Relaxed structures: K2TcCl6

The outermost plane of K on both faces of a (111) film of K2TcCl6 was replaced by Rb, Ag or Cs. The film has 18 atoms in its cell. They relaxed, at the in-plane lattice that an earlier step gave it.

A (111) film of K2TcCl6, about 11 Å thick, relaxed in PBEsol (our DFT code):
18
Lattice="6.7941 0 0 -3.397 5.8838 0 0 0 21.3205" pbc="T T F"
Cl 3.397 0.05 6.538
Cl 1.742 2.917 6.538
Cl 5.052 2.917 6.538
K 0 0 6.74
Tc 3.397 1.961 7.869
Cl 1.755 1.013 9.229
Cl 5.039 1.013 9.229
K 0 3.923 9.235
Cl 3.397 3.857 9.229
Cl 0 2.027 12.091
K 3.397 1.961 12.085
Cl -1.642 4.87 12.091
Cl 1.642 4.87 12.091
Tc 0 3.923 13.451
K 0 0 14.581
Cl -1.655 2.967 14.783
Cl 1.655 2.967 14.783
Cl 0 5.833 14.783

A (111) film of K2TcCl6, about 11 Å thick, relaxed in vdW-DF3-opt1 (Quantum ESPRESSO):
18
Lattice="6.7941 0 0 -3.397 5.8838 0 0 0 21.3205" pbc="T T F"
Cl 3.397 0.038 6.579
Cl 1.732 2.923 6.579
Cl 5.062 2.923 6.579
K 0 0 6.786
Tc 3.397 1.961 7.915
Cl 1.746 1.008 9.276
Cl 5.049 1.008 9.276
K 0 3.923 9.257
Cl 3.397 3.868 9.276
Cl 0 2.016 12.044
Cl -1.652 4.876 12.044
Cl 1.652 4.876 12.044
K 3.397 1.961 12.063
Tc 0 3.923 13.406
K 0 0 14.535
Cl -1.665 2.961 14.742
Cl 1.665 2.961 14.742
Cl 0 5.845 14.742

A (111) film of K2TcCl6, about 11 Å thick, relaxed in r2SCAN (our DFT code):
18
Lattice="6.7941 0 0 -3.397 5.8838 0 0 0 21.3205" pbc="T T F"
Cl 3.397 0.042 6.466
Cl 1.735 2.921 6.466
Cl 5.059 2.921 6.466
K 0 0 6.654
Tc 3.397 1.961 7.806
Cl 1.75 1.01 9.186
Cl 5.044 1.01 9.186
K 0 3.923 9.24
Cl 3.397 3.863 9.186
Cl 0 2.02 12.135
K 3.397 1.961 12.081
Cl -1.647 4.874 12.135
Cl 1.647 4.874 12.135
Tc 0 3.923 13.515
K 0 0 14.667
Cl -1.662 2.963 14.855
Cl 1.662 2.963 14.855
Cl 0 5.841 14.855

A (111) film of K2TcCl6, about 11 Å thick, with Rb for the outermost K, relaxed in PBEsol (our DFT code):
18
Lattice="6.7941 0 0 -3.397 5.8838 0 0 0 21.2457" pbc="T T F"
Rb 0 0 6.54
Cl 3.397 0.053 6.506
Cl 1.745 2.915 6.506
Cl 5.05 2.915 6.506
Tc 3.397 1.961 7.852
Cl 1.756 1.014 9.203
Cl 5.038 1.014 9.203
K 0 3.923 9.195
Cl 3.397 3.856 9.203
Cl 0 2.028 12.043
Cl -1.641 4.87 12.043
Cl 1.641 4.87 12.043
K 3.397 1.961 12.05
Tc 0 3.923 13.394
Rb 0 0 14.706
Cl -1.653 2.968 14.74
Cl 1.653 2.968 14.74
Cl 0 5.831 14.74

A (111) film of K2TcCl6, about 11 Å thick, with Rb for the outermost K, relaxed in vdW-DF3-opt1 (Quantum ESPRESSO):
18
Lattice="6.7941 0 0 -3.397 5.8838 0 0 0 21.2457" pbc="T T F"
Rb 0 0 6.593
Cl 3.397 0.042 6.554
Cl 1.735 2.921 6.554
Cl 5.059 2.921 6.554
Tc 3.397 1.961 7.909
K 0 3.923 9.203
Cl 1.746 1.008 9.257
Cl 5.048 1.008 9.257
Cl 3.397 3.867 9.257
Cl 0 2.016 11.989
K 3.397 1.961 12.042
Cl -1.651 4.876 11.989
Cl 1.651 4.876 11.989
Tc 0 3.923 13.337
Rb 0 0 14.653
Cl -1.662 2.963 14.691
Cl 1.662 2.963 14.691
Cl 0 5.842 14.691

A (111) film of K2TcCl6, about 11 Å thick, with Rb for the outermost K, relaxed in r2SCAN (our DFT code):
18
Lattice="6.7941 0 0 -3.397 5.8838 0 0 0 21.2457" pbc="T T F"
Rb 0 0 6.436
Cl 3.397 0.044 6.432
Cl 1.737 2.92 6.432
Cl 5.057 2.92 6.432
Tc 3.397 1.961 7.787
Cl 1.751 1.011 9.158
Cl 5.043 1.011 9.158
K 0 3.923 9.197
Cl 3.397 3.862 9.158
K 3.397 1.961 12.049
Cl 0 2.022 12.088
Cl -1.646 4.873 12.088
Cl 1.646 4.873 12.088
Tc 0 3.923 13.458
Rb 0 0 14.81
Cl -1.66 2.964 14.813
Cl 1.66 2.964 14.813
Cl 0 5.839 14.813

A (111) film of K2TcCl6, about 11 Å thick, with Ag for the outermost K, relaxed in PBEsol (our DFT code):
18
Lattice="6.7941 0 0 -3.397 5.8838 0 0 0 21.2457" pbc="T T F"
Cl 3.397 0.039 6.457
Cl 1.732 2.922 6.457
Cl 5.062 2.922 6.457
Ag 0 0 7.602
Tc 3.397 1.961 7.689
K 0 3.923 9.036
Cl 1.775 1.025 9.13
Cl 5.019 1.025 9.13
Cl 3.397 3.835 9.13
Cl 0 2.049 12.116
Cl -1.622 4.859 12.116
Cl 1.622 4.859 12.116
K 3.397 1.961 12.21
Ag 0 0 13.644
Tc 0 3.923 13.556
Cl -1.665 2.961 14.789
Cl 1.665 2.961 14.789
Cl 0 5.845 14.789

A (111) film of K2TcCl6, about 11 Å thick, with Ag for the outermost K, relaxed in vdW-DF3-opt1 (Quantum ESPRESSO):
18
Lattice="6.7941 0 0 -3.397 5.8838 0 0 0 21.2457" pbc="T T F"
Cl 3.397 0.027 6.527
Cl 1.722 2.928 6.527
Cl 5.072 2.928 6.527
Ag 0 0 7.559
Tc 3.397 1.961 7.766
K 0 3.923 9.143
Cl 1.761 1.017 9.201
Cl 5.033 1.017 9.201
Cl 3.397 3.851 9.201
Cl 0 2.033 12.044
Cl -1.636 4.867 12.044
Cl 1.636 4.867 12.044
K 3.397 1.961 12.103
Tc 0 3.923 13.48
Ag 0 0 13.687
Cl -1.675 2.956 14.719
Cl 1.675 2.956 14.719
Cl 0 5.857 14.719

A (111) film of K2TcCl6, about 11 Å thick, with Ag for the outermost K, relaxed in r2SCAN (our DFT code):
18
Lattice="6.7941 0 0 -3.397 5.8838 0 0 0 21.2457" pbc="T T F"
Cl 3.397 0.033 6.413
Cl 1.727 2.925 6.413
Cl 5.067 2.925 6.413
Ag 0 0 7.406
Tc 3.397 1.961 7.663
Cl 1.757 1.015 9.112
Cl 5.037 1.015 9.112
K 0 3.923 9.108
Cl 3.397 3.855 9.112
Cl 0 2.029 12.134
K 3.397 1.961 12.137
Cl -1.64 4.869 12.134
Cl 1.64 4.869 12.134
Tc 0 3.923 13.583
Ag 0 0 13.84
Cl -1.67 2.958 14.832
Cl 1.67 2.958 14.832
Cl 0 5.851 14.832

A (111) film of K2TcCl6, about 11 Å thick, with Cs for the outermost K, relaxed in PBEsol (our DFT code):
18
Lattice="6.7941 0 0 -3.397 5.8838 0 0 0 21.2457" pbc="T T F"
Cs 0 0 6.325
Cl 3.397 0.055 6.517
Cl 1.746 2.915 6.517
Cl 5.048 2.915 6.517
Tc 3.397 1.961 7.874
Cl 1.755 1.013 9.213
Cl 5.039 1.013 9.213
K 0 3.923 9.195
Cl 3.397 3.857 9.213
Cl 0 2.027 12.033
Cl -1.642 4.87 12.033
Cl 1.642 4.87 12.033
K 3.397 1.961 12.051
Tc 0 3.923 13.372
Cl -1.651 2.969 14.728
Cl 1.651 2.969 14.728
Cl 0 5.829 14.728
Cs 0 0 14.921

A (111) film of K2TcCl6, about 11 Å thick, with Cs for the outermost K, relaxed in vdW-DF3-opt1 (Quantum ESPRESSO):
18
Lattice="6.7941 0 0 -3.397 5.8838 0 0 0 21.2457" pbc="T T F"
Cs 0 0 6.367
Cl 3.397 0.043 6.555
Cl 1.736 2.92 6.555
Cl 5.058 2.92 6.555
Tc 3.397 1.961 7.918
K 0 3.923 9.206
Cl 1.746 1.008 9.257
Cl 5.048 1.008 9.257
Cl 3.397 3.868 9.257
Cl 0 2.016 11.989
K 3.397 1.961 12.04
Cl -1.651 4.876 11.989
Cl 1.651 4.876 11.989
Tc 0 3.923 13.328
Cl -1.661 2.963 14.691
Cl 1.661 2.963 14.691
Cl 0 5.841 14.691
Cs 0 0 14.878

A (111) film of K2TcCl6, about 11 Å thick, with Cs for the outermost K, relaxed in r2SCAN (our DFT code):
18
Lattice="6.7941 0 0 -3.397 5.8838 0 0 0 21.2457" pbc="T T F"
Cs 0 0 6.159
Cl 3.397 0.045 6.446
Cl 1.737 2.92 6.446
Cl 5.057 2.92 6.446
Tc 3.397 1.961 7.813
Cl 1.749 1.01 9.166
Cl 5.045 1.01 9.166
K 0 3.923 9.195
Cl 3.397 3.865 9.166
Cl 0 2.019 12.08
K 3.397 1.961 12.05
Cl -1.648 4.874 12.08
Cl 1.648 4.874 12.08
Tc 0 3.923 13.432
Cl -1.66 2.964 14.799
Cl 1.66 2.964 14.799
Cl 0 5.839 14.799
Cs 0 0 15.087
